Monoclinic Ag2ZnIn2S5 from first principles

The starting structure is a calculated one, made by putting other elements into a structure from the Materials Project or the Crystallography Open Database and relaxing it with the learned potential PET-OMat.

Method
The geometry is from r2SCAN (VASP, 450 eV cutoff) under symmetry constraints. Single-point runs followed with G0W0@r2SCAN (VASP).

Computing times, on virtual CPUs of a shared Intel Xeon server
Method | k-points | One run
r2SCAN (VASP) | 6×5×6 | not given
r2SCAN (GPAW) | 6×5×6 | 9 min on 8 CPUs
mBJ (VASP) | 6×5×6 | not given
TASK (GPAW) | 6×5×6 | 12 min on 8 CPUs
HSE06 (VASP) | 4×3×4 | not given
G0W0@r2SCAN (VASP) | 3×2×3 | not given
evGW0@r2SCAN (VASP) | 3×2×3 | not given
One run is the wall time to compute the 10-atom cell from scratch, at fixed geometry with those k-points, plus any analysis of its bands, orbitals and charges, which differs between methods.

The G0W0@r2SCAN gap is rough, as its basis and k-mesh aren't fully converged. The formation energy's elemental references include the S8 molecule.

Structure
data_Ag2ZnIn2S5
_symmetry_space_group_name_H-M 'Cm'
_symmetry_Int_Tables_number 8
_cell_length_a 20.964
_cell_length_b 3.984
_cell_length_c 5.843
_cell_angle_alpha 90
_cell_angle_beta 106.11
_cell_angle_gamma 90
loop_
_atom_site_label
_atom_site_fract_x
_atom_site_fract_y
_atom_site_fract_z
S1 0.106 0 0.8643
S2 0.3159 0 0.0631
S3 0.5027 0 0.2703
S4 0.7055 0 0.4706
S5 0.9025 0 0.6172
Zn1 0.411 0 0.408
Ag1 0.9993 0 0.996
Ag2 0.2112 0 0.2022
In1 0.6025 0 0.6081
In2 0.8085 0 0.7962

Properties
Property | Method and value
Band gap (eV) | r2SCAN gives 0.60, G0W0@r2SCAN gives 1.17
Formation energy (eV/atom) | r2SCAN gives −0.640
Volume per atom (Å³) | r2SCAN gives 23.44
Harmonic-mean electron mass (m_e) | r2SCAN gives 0.140

In r2SCAN the gap is nearly direct; the valence edge is mainly S p and Ag d; the conduction edge is mainly S s and In s. The self-consistent evGW0@r2SCAN in the program VASP gives a band gap of 1.27 eV. LDA in the program VASP disagrees on the band gap, giving 0.04 eV. PBEsol in the program GPAW disagrees on the band gap, giving 0.09 eV.

Stability
At 0 K, the machine-learned potential PET-MAD-S 1.6 finds no imaginary vibration in a supercell of 80 atoms.